Crystal record: HfZrSn2Te8 (I-4m2)

HfZrSn2Te8 was built from HfZrSn2S8 (I-4m2; itself made from HfSiO4 by substitution) by replacing S by Te.

r2SCAN: meta-GGA DFT (our DFT code), gave the structure
HSE06: hybrid DFT (our DFT code), relaxed for itself
PBEsol: plane-wave DFT (our DFT code), relaxed for itself
MACE-MPA-0: machine-learned potential, relaxed for itself

Computing times, on virtual CPUs of a shared AMD EPYC server
Method | k-points | One run
r2SCAN (our DFT code) | 5×5×5 | 2.9 min on 1 CPU
r2SCAN (GPAW) | 5×5×5 | not given
PBEsol (our DFT code) | 5×5×5 | 84 s on 1 CPU
r2SCAN+SOC (our DFT code) | 5×5×5 | 2.1 min on 4 CPUs
HSE06 (our DFT code) | 5×5×5 | 1.9 min on 12 CPUs
MACE-MPA-0 | n/a | under 1 s on 1 CPU
One run is the wall time to compute the 12-atom cell from scratch, at fixed geometry with those k-points, plus any analysis of its bands, orbitals and charges, which differs between methods.

A machine-learned potential finds that this structure, once disturbed, distorts and gains at least 103 meV per atom. HSE06 tends to make a metal's bands too wide and its moments too large, so a GGA is often nearer to measurement. The density of states is a broadened average over interpolated bands, and can be 20% or more from the value at the Fermi level itself.

data_HfZrSn2Te8
_symmetry_space_group_name_H-M 'I-4m2'
_symmetry_Int_Tables_number 119
_cell_length_a 9.504
_cell_length_b 9.504
_cell_length_c 9.343
_cell_angle_alpha 90
_cell_angle_beta 90
_cell_angle_gamma 90
loop_
_atom_site_label
_atom_site_fract_x
_atom_site_fract_y
_atom_site_fract_z
Te1 0 0.1883 0.2747
Te2 0.31 0 0.026
Zr1 0 0.5 0.25
Sn1 0.5 0 0.25
Sn2 0 0 0.5
Hf1 0 0 0

At 0 K, PBEsol finds it unstable, with imaginary vibration at the zone centre (down to 51i cm⁻¹).

Property | r2SCAN | HSE06 | PBEsol | MACE-MPA-0
Formation energy (eV/atom) | −0.377 | −0.395 | −0.279 | −0.335
Volume per atom (Å³) | 35.16 | 34.66 | 34.17 | 35.58
Density of states within 0.4 eV of E_F (states/eV per atom) | 0.37 | 0.23 | 0.39 | n/a
Highest phonon at Γ (cm⁻¹) | n/a | n/a | 212 | 165

It has no band gap in r2SCAN, and the states at the Fermi level are mainly Te p. It has none in HSE06 either. GAM in the program VASP disagrees on the formation energy, giving −0.043 eV/atom.